Relaxed structures: AuCuFe2Bi2

The outermost plane of Bi on both faces of a (001) film of AuCuFe2Bi2 was replaced by P or Sb. The film has 6 atoms in its cell. They relaxed, at the in-plane lattice that an earlier step gave it.

A (001) film of AuCuFe2Bi2, about 8 Å thick, spin-polarized, relaxed in PBE (Quantum ESPRESSO):
6
Lattice="3.8655 0 0 0 3.8655 0 0 0 18.3652" pbc="T T F"
Bi 1.933 0 6.599
Fe 0 1.933 7.414
Au 0 0 9.183
Cu 1.933 1.933 9.183
Fe 1.933 0 10.952
Bi 0 1.933 11.766

A (001) film of AuCuFe2Bi2, about 8 Å thick, with P for the outermost Bi, spin-polarized, relaxed in PBE (Quantum ESPRESSO):
6
Lattice="3.8655 0 0 0 3.8655 0 0 0 18.177" pbc="T T F"
P 1.933 0 7.163
Fe 0 1.933 7.232
Au 0 0 9.089
Cu 1.933 1.933 9.089
Fe 1.933 0 10.945
P 0 1.933 11.014

A (001) film of AuCuFe2Bi2, about 8 Å thick, with Sb for the outermost Bi, spin-polarized, relaxed in PBE (Quantum ESPRESSO):
6
Lattice="3.8655 0 0 0 3.8655 0 0 0 18.177" pbc="T T F"
Sb 1.933 0 6.726
Fe 0 1.933 7.265
Au 0 0 9.089
Cu 1.933 1.933 9.089
Fe 1.933 0 10.912
Sb 0 1.933 11.451
